Orthorhombic Ti2Co3Al from first principles

The starting structure is a calculated one from the Alexandria database (agm005706388).

Structure relaxed by r2SCAN in our DFT code. Relaxed separately: PBEsol (our DFT code) and the machine-learned potential PET-OMat-S.

Computing times, on virtual CPUs of a shared AMD EPYC server
Method | k-points | One run
r2SCAN (our DFT code) | 9×9×12 | 96 s on 2 CPUs
r2SCAN (VASP) | 9×9×12 | not given
PBEsol (our DFT code) | 9×9×12 | 67 s on 2 CPUs
r2SCAN+rVV10 (our DFT code) | 9×9×12 | 96 s on 1 CPU
PET-OMat-S | n/a | under 1 s on 1 CPU
PBEsol+DMFT (w2dynamics) | 12×8×8 | not given
One run is the wall time to compute the 6-atom cell from scratch, at fixed geometry with those k-points, plus any analysis of its bands, orbitals and charges, which differs between methods. DMFT's k-points and times are for primitive cells, which can have fewer atoms, and one run covers its bands and all the iterations of its loop.

r2SCAN tends to overstate a metal's moments. The density of states is a broadened average over interpolated bands, and can be 20% or more from the value at the Fermi level itself. Bulk Ti2Co3Al was computed with parallel spins. At its relaxed geometry under PBEsol, the lower of two antiparallel starts ends within 15 meV per magnetic atom, so the true order is left open. That test may not hold for r2SCAN, which finds much larger moments.

The crystal is orthorhombic (Cmmm). Its primitive cell in fractional coordinates:
a, b, c = 6.555, 6.555, 2.952 Å; α, β, γ = 90°, 90°, 143.1°
Al 0 0 0
Ti 0.663 0.337 0
Ti 0.337 0.663 0
Co 0.5 0.5 0.5
Co 0.8304 0.1696 0.5
Co 0.1696 0.8304 0.5

Property | r2SCAN | PBEsol | PET-OMat-S
Formation energy (eV/atom) | −0.508 | −0.514 | −0.501
Spin moment per atom (μB) | 0.33 | 0.29 | n/a
Volume per atom (Å³) | 12.69 | 12.29 | 12.74
Bulk modulus (GPa) | n/a | 184 | 163
Density of states at E_F (states/eV per atom) | 0.33 | 0.71 | n/a
Shear modulus (GPa) | n/a | 87 | 79

It has no band gap in r2SCAN, and the states at the Fermi level are mainly Ti d and Co d. The force field EAM disagrees on the volume per atom, giving 13.97 Å³. The hybrid HSE06 in our DFT code has no result, as its electronic state failed the program's own checks. The hybrid HISS in our DFT code has no result, as its electronic state failed the program's own checks. Dynamical mean-field theory (PBEsol+DMFT in w2dynamics; U = 7.3 eV and J = 0.88 eV on Co d; U = 3.7 eV and J = 0.57 eV on Ti d) describes the paramagnet at 600 K. Such results depend on U and J. The paramagnet is a Fermi liquid. It has a mass enhancement of 1.6 and no large unscreened d moment.

At 0 K, PBEsol finds no imaginary vibration at the zone centre.